Monoclinic H2ZnF4 from first principles

H2ZnF4 was modelled from H2HgF4 (C2/m) by replacing Hg by Zn.

rev-vdW-DF2: plane-wave DFT (Quantum ESPRESSO), gave the structure
HSE06+D3(BJ): hybrid DFT (VASP), at the rev-vdW-DF2 geometry
r2SCAN-L: meta-GGA DFT (VASP), at the rev-vdW-DF2 geometry
r2SCAN+D3(BJ): meta-GGA DFT (VASP), relaxed for itself

Computing times, on virtual CPUs of a shared Intel Xeon server
Method | k-points | One run
rev-vdW-DF2 (Quantum ESPRESSO) | 6×6×7 | 3.2 min on 2 CPUs
r2SCAN-L (VASP) | 6×6×7 | not given
r2SCAN+D3(BJ) (VASP) | 6×6×7 | not given
SCAN0 (VASP) | 4×4×4 | not given
HSE06+D3(BJ) (VASP) | 4×4×5 | not given
RPA@r2SCAN (VASP) | n/a | not given
HSE06+BSE (VASP) | 7×7×7 | not given
One run is the wall time to compute the 7-atom cell from scratch, at fixed geometry with those k-points, plus any analysis of its bands, orbitals and charges, which differs between methods. Semilocal runs correct the energies, forces and stresses of HSE06+D3(BJ) (VASP) for a coarse k-mesh, and a single run's time leaves them out. The time of a method with +BSE in its name includes its semilocal bands and screening, but not the run whose gap it borrows. The RPA's time for a cell covers about twenty starts of its program, on the primitive cell and several k-meshes, which count as one run.

A machine-learned potential finds that this structure, once disturbed, distorts and gains at least 62 meV per atom. r2SCAN-L is an orbital-free form of r2SCAN, which takes the density's Laplacian in place of the kinetic energy density. r2SCAN-L typically makes a semiconductor's gap 0.8 eV too narrow. The HSE06+D3(BJ) k-mesh is coarse, which can put its gap about 0.05 eV off.

Band gap (eV): rev-vdW-DF2 gives 4.43, HSE06+D3(BJ) gives 6.97, r2SCAN-L gives 4.74, r2SCAN+D3(BJ) gives 5.32
Formation energy (eV/atom): rev-vdW-DF2 gives −1.825, r2SCAN+D3(BJ) gives −1.984
Volume per atom (Å³): rev-vdW-DF2 gives 9.44, r2SCAN+D3(BJ) gives 8.93
Harmonic-mean electron mass (m_e): r2SCAN-L gives 0.536

In rev-vdW-DF2 the gap is nearly direct; the valence edge is mainly F p and Zn d; the conduction edge is mainly Zn s. Local-orbital LDA in the program SIESTA has no result, as it relaxes the parent to another structure. The machine-learned potential SevenNet-0+D3(BJ) has no result, as it relaxes the parent to another structure. Excitons were added by the Bethe-Salpeter equation (HSE06+BSE, in VASP), on PBEsol bands moved rigidly to the gap of HSE06+D3(BJ). In tests, such excitons' binding energies lay up to 35% above those of published calculations. The ions are held still. In a polar crystal their screening weakens the real binding, at times severalfold if it is well under 1 eV. The equation's k-mesh and limited bands can put its refractive index 5% off, or 10% near the absorption edge. HSE06's gap is often 1 to 3 eV too narrow in a wide-gap crystal, and about 1 eV in a thin film, which puts the excitons too low by as much, and an index up to 15% too high. In HSE06+BSE, the lowest direct exciton's binding energy is 2.00 eV and the mean refractive index at 589 nm is 1.53. The binding energy counts from the smallest direct gap, and that exciton is dark or weak.

The RPA's numerical error is about 5 meV per atom in a crystal with a clear gap and 15 in one without, or at times three times that, so it doesn't resolve smaller differences. In RPA@r2SCAN (VASP), at the rev-vdW-DF2 geometry and so with some strain energy, this crystal's formation energy from the elements is −1.903 eV/atom.

The crystal is monoclinic (C2/m). Its primitive cell in extended XYZ format, in Å:
7
Lattice="4.7822 -2.1736 0.083 4.7822 2.1736 0.083 -0.5073 0 3.1703" pbc="T T T"
H 2.235 0 2.419
H 6.822 0 0.918
F 0.973 0 1.841
F 8.085 0 1.495
F 3.092 0 2.967
F 5.965 0 0.369
Zn 0 0 0

Zn has 4 F at 1.99 to 2.08 Å.